Computed properties of AgCuS2O8 (C2/m)

The starting structure is a calculated one, made by putting other elements into a structure from the Materials Project or the Crystallography Open Database and relaxing it with the learned potential PET-OMat.

Method
VASP relaxed the cell in r2SCAN, with PBE PAW potentials (O, S, Cu, Ag), a 520 eV cutoff, Gaussian smearing of 0.1 eV. A copy was also relaxed with PBEsol (VASP) and the machine-learned potential MACE-MPA-0.

Computing times, on virtual CPUs of a shared Intel Xeon server
Method | k-points | One run
r2SCAN (VASP) | 8×8×5 | not given
PBEsol (VASP) | 8×8×5 | not given
TM (VASP) | 8×8×5 | not given
HSE06 (VASP) | 4×4×3 | not given
MACE-MPA-0 | n/a | under 1 s on 1 CPU
PBEsol+DMFT (w2dynamics) | 8×8×6 | 12 min on 8 CPUs
One run is the wall time to compute the 12-atom cell from scratch, at fixed geometry with those k-points, plus any analysis of its bands, orbitals and charges, which differs between methods. DMFT's k-points and times are for primitive cells, which can have fewer atoms, and one run covers its bands and all the iterations of its loop.

A machine-learned potential finds that this structure, once disturbed, distorts and gains at least 5 meV per atom. r2SCAN tends to overstate a metal's moments. r2SCAN often misses the gap of magnetic compounds like this one. The formation energy's elemental references include the S8 molecule. The density of states is a broadened average over interpolated bands, and can be 20% or more from the value at the Fermi level itself. The spins were started parallel, and another order may lie lower. A review of the runs doubts the density of states from r2SCAN (VASP) and TM (VASP), as the average over energy may be far from the value at the Fermi level itself, and can even change the other way.

Properties
Method | Formation energy (eV/atom) | Spin moment per atom (μB) | Volume per atom (Å³) | Density of states within 0.4 eV of E_F (states/eV per atom)
r2SCAN | −1.150 | 0.17 | 11.99 | 0.23
PBEsol | n/a | 0.09 | n/a | 0.37
MACE-MPA-0 | −1.135 | n/a | 13.01 | n/a

It has no band gap in r2SCAN, and the states at the Fermi level are mainly O p and Cu d. In Quantum ESPRESSO, PBEsol converged to another spin state. Dynamical mean-field theory (PBEsol+DMFT in w2dynamics; U = 9.4 eV and J = 0.98 eV on Cu d; a static U of 8 eV on O p and 3 eV on S p) describes the paramagnet at 600 K. Such results depend on U and J, and some true Mott insulators stay metals. The paramagnet is a metal whose carriers scatter off the localised d electrons of Cu, so no mass enhancement is given. It has unscreened d moments of up to 0.9 μB.

Stability
At 0 K, MACE-MPA-0 finds a vibration that is very soft or unstable.

Structure
The crystal is monoclinic, C2/m (No. 12), with a = 7.886 Å, b = 5.255 Å, c = 6.941 Å, β = 90.4°. Its sites are O 4i (0.240, 0, 0.558), 4i (0.731, 0, 0.088), 8j (0.036, 0.269, 0.284); S 4i (0.646, 0, 0.274); Cu 2c (0, 0, 1/2); Ag 2a (0, 0, 0).